Relaxed structures: PbSnS2

In PbSnS2, every Pb atom was replaced by Ge or Cd. Each began in the structure of PbSnS2, and the atoms and the lattice relaxed within its symmetry.

PbSnS2 (Amm2), relaxed in LDA (VASP):
{"group": "Amm2", "cell": {"a": 4.093, "b": 4.034, "c": 11.3}, "sites": [["Pb", "2b", 0.5, 0, 0.8836], ["S", "2a", 0, 0, 0.3506], ["S", "2b", 0.5, 0, 0.6389], ["Sn", "2a", 0, 0, 0.127]]}

GeSnS2 (Amm2), unstable to distortion according to a learned potential, relaxed in rVV10 (our DFT code):
{"group": "Amm2", "cell": {"a": 4.062, "b": 4.048, "c": 11.393}, "sites": [["Ge", "2b", 0.5, 0, 0.8641], ["S", "2a", 0, 0, 0.3571], ["S", "2b", 0.5, 0, 0.6549], ["Sn", "2a", 0, 0, 0.124]]}

GeSnS2 (Amm2), unstable to distortion according to a learned potential, relaxed in LDA (CP2K):
{"group": "Amm2", "cell": {"a": 3.894, "b": 3.906, "c": 10.828}, "sites": [["Ge", "2b", 0.5, 0, 0.1305], ["S", "2a", 0, 0, 0.6414], ["S", "2b", 0.5, 0, 0.3456], ["Sn", "2a", 0, 0, 0.8825]]}

CdSnS2 (Amm2), unstable to distortion according to a learned potential, relaxed in LDA (VASP):
{"group": "Amm2", "cell": {"a": 3.953, "b": 3.797, "c": 11.355}, "sites": [["Cd", "2b", 0.5, 0, 0.8631], ["S", "2a", 0, 0, 0.3687], ["S", "2b", 0.5, 0, 0.6356], ["Sn", "2a", 0, 0, 0.1326]]}

CdSnS2 (Amm2), held on the lattice of PbSnS2, relaxed in r2SCAN+rVV10 (our DFT code):
{"group": "Amm2", "cell": {"a": 4.146, "b": 4.101, "c": 11.643}, "sites": [["Cd", "2b", 0.5, 0, 0.8599], ["S", "2a", 0, 0, 0.361], ["S", "2b", 0.5, 0, 0.6428], ["Sn", "2a", 0, 0, 0.1363]]}

CdSnS2 (Amm2), held on the lattice of PbSnS2, relaxed in rVV10 (our DFT code):
{"group": "Amm2", "cell": {"a": 4.241, "b": 4.168, "c": 11.805}, "sites": [["Cd", "2b", 0.5, 0, 0.858], ["S", "2a", 0, 0, 0.3644], ["S", "2b", 0.5, 0, 0.6412], ["Sn", "2a", 0, 0, 0.1364]]}

CdSnS2 (Amm2), held on the lattice of PbSnS2, relaxed in LDA (CP2K):
{"group": "Amm2", "cell": {"a": 4.078, "b": 4.04, "c": 11.302}, "sites": [["Cd", "2b", 0.5, 0, 0.8626], ["S", "2a", 0, 0, 0.3654], ["S", "2b", 0.5, 0, 0.6377], ["Sn", "2a", 0, 0, 0.1343]]}
